Relaxed structures: NaGaO2

In NaGaO2, every Ga atom was replaced by Al, Sc or In. Each began in the structure of NaGaO2, and the atoms and the lattice relaxed within its symmetry.

NaGaO2 (I-42d), relaxed in optB88-vdW (VASP):
{"group": "I-42d", "cell": {"a": 5.207, "c": 7.741}, "sites": [["Ga", "4b", 0, 0, 0.5], ["Na", "4a", 0, 0, 0], ["O", "8d", 0.1795, 0.75, 0.625]]}

NaGaO2 (I-42d), relaxed in r2SCAN+D3(BJ) (our DFT code):
{"group": "I-42d", "cell": {"a": 5.179, "c": 7.513}, "sites": [["Ga", "4b", 0, 0, 0.5], ["Na", "4a", 0, 0, 0], ["O", "8d", 0.1776, 0.75, 0.625]]}

NaGaO2 (I-42d), relaxed in HISS (our DFT code):
{"group": "I-42d", "cell": {"a": 5.108, "c": 7.871}, "sites": [["Ga", "4b", 0, 0, 0.5], ["Na", "4a", 0, 0, 0], ["O", "8d", 0.1714, 0.75, 0.625]]}

NaAlO2 (I-42d), relaxed in r2SCAN (our DFT code):
{"group": "I-42d", "cell": {"a": 5.025, "c": 7.68}, "sites": [["Al", "4b", 0, 0, 0.5], ["Na", "4a", 0, 0, 0], ["O", "8d", 0.1553, 0.75, 0.625]]}

NaAlO2 (I-42d), relaxed in optB88-vdW (VASP):
{"group": "I-42d", "cell": {"a": 5.044, "c": 7.745}, "sites": [["Al", "4b", 0, 0, 0.5], ["Na", "4a", 0, 0, 0], ["O", "8d", 0.157, 0.75, 0.625]]}

NaScO2 (I-42d), relaxed in r2SCAN (our DFT code):
{"group": "I-42d", "cell": {"a": 5.181, "c": 9.031}, "sites": [["Na", "4a", 0, 0, 0], ["O", "8d", 0.1913, 0.75, 0.625], ["Sc", "4b", 0, 0, 0.5]]}

NaScO2 (I-42d), relaxed in PBEsol (our DFT code):
{"group": "I-42d", "cell": {"a": 5.181, "c": 8.986}, "sites": [["Na", "4a", 0, 0, 0], ["O", "8d", 0.1897, 0.75, 0.625], ["Sc", "4b", 0, 0, 0.5]]}

NaScO2 (I-42d), relaxed in optB88-vdW (VASP):
{"group": "I-42d", "cell": {"a": 5.195, "c": 9.063}, "sites": [["Na", "4a", 0, 0, 0], ["O", "8d", 0.1928, 0.75, 0.625], ["Sc", "4b", 0, 0, 0.5]]}

NaScO2 (I-42d), relaxed in HSE06 (our DFT code):
{"group": "I-42d", "cell": {"a": 5.172, "c": 9.123}, "sites": [["Na", "4a", 0, 0, 0], ["O", "8d", 0.1881, 0.75, 0.625], ["Sc", "4b", 0, 0, 0.5]]}

NaScO2 (I-42d), relaxed in HISS (our DFT code):
{"group": "I-42d", "cell": {"a": 5.158, "c": 9.107}, "sites": [["Na", "4a", 0, 0, 0], ["O", "8d", 0.1885, 0.75, 0.625], ["Sc", "4b", 0, 0, 0.5]]}

NaInO2 (I-42d), relaxed in PBEsol (our DFT code) (doubtful: it relaxed to a cell whose proportions differ from the given one's by over 8%):
{"group": "I-42d", "cell": {"a": 5.342, "c": 8.822}, "sites": [["In", "4b", 0, 0, 0.5], ["Na", "4a", 0, 0, 0], ["O", "8d", 0.2102, 0.75, 0.625]]}

NaInO2 (I-42d), relaxed in optB88-vdW (VASP):
{"group": "I-42d", "cell": {"a": 5.407, "c": 8.698}, "sites": [["In", "4b", 0, 0, 0.5], ["Na", "4a", 0, 0, 0], ["O", "8d", 0.2141, 0.75, 0.625]]}

NaInO2 (I-42d), relaxed in r2SCAN+D3(BJ) (our DFT code) (doubtful: it relaxed to a cell whose proportions differ from the given one's by over 8%):
{"group": "I-42d", "cell": {"a": 5.541, "c": 7.719}, "sites": [["In", "4b", 0, 0, 0.5], ["Na", "4a", 0, 0, 0], ["O", "8d", 0.213, 0.75, 0.625]]}

NaInO2 (I-42d), relaxed in HSE06 (our DFT code) (doubtful: it relaxed to a cell whose proportions differ from the given one's by over 8%):
{"group": "I-42d", "cell": {"a": 5.221, "c": 9.342}, "sites": [["In", "4b", 0, 0, 0.5], ["Na", "4a", 0, 0, 0], ["O", "8d", 0.2063, 0.75, 0.625]]}

NaInO2 (I-42d), relaxed in HISS (our DFT code) (doubtful: it relaxed to a cell whose proportions differ from the given one's by over 8%):
{"group": "I-42d", "cell": {"a": 5.192, "c": 9.299}, "sites": [["In", "4b", 0, 0, 0.5], ["Na", "4a", 0, 0, 0], ["O", "8d", 0.204, 0.75, 0.625]]}

NaInO2 (I-42d), relaxed in LDA (SIESTA):
{"group": "I-42d", "cell": {"a": 5.496, "c": 7.76}, "sites": [["In", "4b", 0, 0, 0.5], ["Na", "4a", 0, 0, 0], ["O", "8d", 0.2173, 0.75, 0.625]]}

NaAlO2 (I-42d), held on the lattice of NaGaO2, relaxed in r2SCAN (our DFT code):
{"group": "I-42d", "cell": {"a": 5.174, "c": 7.668}, "sites": [["Al", "4b", 0, 0, 0.5], ["Na", "4a", 0, 0, 0], ["O", "8d", 0.1457, 0.75, 0.625]]}

NaAlO2 (I-42d), held on the lattice of NaGaO2, relaxed in PBEsol (our DFT code):
{"group": "I-42d", "cell": {"a": 5.177, "c": 7.717}, "sites": [["Al", "4b", 0, 0, 0.5], ["Na", "4a", 0, 0, 0], ["O", "8d", 0.1468, 0.75, 0.625]]}

NaAlO2 (I-42d), held on the lattice of NaGaO2, relaxed in optB88-vdW (VASP):
{"group": "I-42d", "cell": {"a": 5.207, "c": 7.742}, "sites": [["Al", "4b", 0, 0, 0.5], ["Na", "4a", 0, 0, 0], ["O", "8d", 0.1466, 0.75, 0.625]]}

NaAlO2 (I-42d), held on the lattice of NaGaO2, relaxed in HSE06 (our DFT code):
{"group": "I-42d", "cell": {"a": 5.133, "c": 7.92}, "sites": [["Al", "4b", 0, 0, 0.5], ["Na", "4a", 0, 0, 0], ["O", "8d", 0.1428, 0.75, 0.625]]}

NaAlO2 (I-42d), held on the lattice of NaGaO2, relaxed in HISS (our DFT code):
{"group": "I-42d", "cell": {"a": 5.108, "c": 7.871}, "sites": [["Al", "4b", 0, 0, 0.5], ["Na", "4a", 0, 0, 0], ["O", "8d", 0.1428, 0.75, 0.625]]}
